Relaxed structures: ZnIn2Se4

In ZnIn2Se4, every In atom was replaced by Al, Sc, Ga or Y. Each began in the structure of ZnIn2Se4, and the atoms and the lattice relaxed within its symmetry.

ZnAl2Se4 (I-42m), relaxed in PBE (VASP):
{"group": "I-42m", "cell": {"a": 5.493, "c": 11.444}, "sites": [["Al", "4d", 0, 0.5, 0.25], ["Se", "8i", 0.235, 0.235, 0.1222], ["Zn", "2b", 0, 0, 0.5]]}

ZnSc2Se4 (I-42m), relaxed in PBE (VASP):
{"group": "I-42m", "cell": {"a": 5.983, "c": 11.373}, "sites": [["Sc", "4d", 0, 0.5, 0.25], ["Se", "8i", 0.2481, 0.2481, 0.6189], ["Zn", "2b", 0, 0, 0.5]]}

ZnGa2Se4 (I-42m), relaxed in PBE (VASP):
{"group": "I-42m", "cell": {"a": 5.528, "c": 11.395}, "sites": [["Ga", "4d", 0, 0.5, 0.25], ["Se", "8i", 0.233, 0.233, 0.119], ["Zn", "2b", 0, 0, 0.5]]}

ZnY2Se4 (I-42m), unstable to distortion according to a learned potential, relaxed in PBE (VASP):
{"group": "I-42m", "cell": {"a": 6.833, "c": 8.412}, "sites": [["Se", "8i", 0.2469, 0.2469, 0.5863], ["Y", "4d", 0, 0.5, 0.25], ["Zn", "2b", 0, 0, 0.5]]}

ZnSc2Se4 (I-42m), held on the lattice of ZnIn2Se4, relaxed in PBE (VASP):
{"group": "I-42m", "cell": {"a": 5.874, "c": 11.566}, "sites": [["Sc", "4d", 0, 0.5, 0.25], ["Se", "8i", 0.2482, 0.2482, 0.1175], ["Zn", "2b", 0, 0, 0.5]]}
